Tetragonal RhNi3CuAl5 from first principles

This crystal was derived from IrNi3CuAl5 (P4mm; itself made from NiAl by substitution) by replacing Ir by Rh.

Structure relaxed by r2SCAN in the program VASP. Relaxed separately: the machine-learned potential SevenNet-0.

Computing times, on virtual CPUs of a shared Intel Xeon server
Method | k-points | One run
r2SCAN (VASP) | 12×12×3 | not given
r2SCAN (GPAW) | 12×12×3 | 3.1 min on 8 CPUs
revTPSS (VASP) | 12×12×3 | not given
SevenNet-0 | n/a | under 1 s on 1 CPU
One run is the wall time to compute the 10-atom cell from scratch, at fixed geometry with those k-points, plus any analysis of its bands, orbitals and charges, which differs between methods.

The properties listed below are for a state with no moment on Ni. The density of states is a broadened average over interpolated bands, and can be 20% or more from the value at the Fermi level itself.

Formation energy (eV/atom): r2SCAN gives −0.695, SevenNet-0 gives −0.674
Volume per atom (Å³): r2SCAN gives 12.27, SevenNet-0 gives 12.65
Bulk modulus (GPa): SevenNet-0 gives 157
Density of states at E_F (states/eV per atom): r2SCAN gives 0.34

It has no band gap in r2SCAN.

At 0 K, SevenNet-0 finds a vibration that is very soft or unstable.

The crystal is tetragonal (P4mm). Its primitive cell in extended XYZ format, in Å:
10
Lattice="2.9045 0 0 0 2.9045 0 0 0 14.5458" pbc="T T T"
Al 1.452 1.452 1.441
Al 1.452 1.452 4.513
Al 1.452 1.452 7.328
Al 1.452 1.452 10.143
Al 1.452 1.452 12.944
Ni 0 0 5.914
Ni 0 0 8.743
Ni 0 0 11.565
Cu 0 0 14.458
Rh 0 0 2.955